Relaxed structures: Zn3P2O8

A uniaxial stress strained Zn3P2O8 along [010]. Positive strain is tensile. Indices refer to the conventional cell of the ordered crystal (P21/c). The atoms and the rest of the lattice relaxed, so that the only stress is the imposed one.

Zn3P2O8 (P21/c), -1% uniaxial strain along [010], relaxed in PBEsol (VASP):
{"group": "P2_1/c", "cell": {"a": 5.057, "b": 8.361, "c": 8.706, "beta": 119.83}, "sites": [["O", "4e", 0.1849, 0.6401, 0.7463], ["O", "4e", 0.1963, 0.5778, 0.1405], ["O", "4e", 0.2742, 0.6327, 0.4487], ["O", "4e", 0.3141, 0.1976, 0.1259], ["P", "4e", 0.3384, 0.6915, 0.3032], ["Zn", "2a", 0, 0, 0], ["Zn", "4e", 0.034, 0.1395, 0.6171]]}

Zn3P2O8 (P21/c), +1% uniaxial strain along [010], relaxed in PBEsol (VASP):
{"group": "P2_1/c", "cell": {"a": 5.023, "b": 8.53, "c": 8.64, "beta": 119.66}, "sites": [["O", "4e", 0.1807, 0.6452, 0.7489], ["O", "4e", 0.1896, 0.5787, 0.1401], ["O", "4e", 0.2767, 0.6293, 0.4525], ["O", "4e", 0.3167, 0.1964, 0.1276], ["P", "4e", 0.3345, 0.6896, 0.3045], ["Zn", "2a", 0, 0, 0], ["Zn", "4e", 0.0462, 0.1386, 0.6186]]}

Zn3P2O8 (P21/c), +2% uniaxial strain along [010], relaxed in PBEsol (VASP):
{"group": "P2_1/c", "cell": {"a": 5.008, "b": 8.615, "c": 8.605, "beta": 119.65}, "sites": [["O", "4e", 0.179, 0.6476, 0.7508], ["O", "4e", 0.1856, 0.5792, 0.1403], ["O", "4e", 0.2792, 0.6276, 0.4553], ["O", "4e", 0.3178, 0.1958, 0.1282], ["P", "4e", 0.3329, 0.6888, 0.3057], ["Zn", "2a", 0, 0, 0], ["Zn", "4e", 0.0531, 0.138, 0.6196]]}

Zn3P2O8 (P21/c), +2% uniaxial strain along [010], other dimensions held, relaxed in PBEsol (VASP):
{"group": "P2_1/c", "cell": {"a": 5.041, "b": 8.615, "c": 8.673, "beta": 119.75}, "sites": [["O", "4e", 0.1744, 0.6479, 0.7497], ["O", "4e", 0.1847, 0.5792, 0.1401], ["O", "4e", 0.2731, 0.6277, 0.4522], ["O", "4e", 0.3225, 0.1967, 0.1279], ["P", "4e", 0.3294, 0.6889, 0.3046], ["Zn", "2a", 0, 0, 0], ["Zn", "4e", 0.0528, 0.139, 0.6184]]}
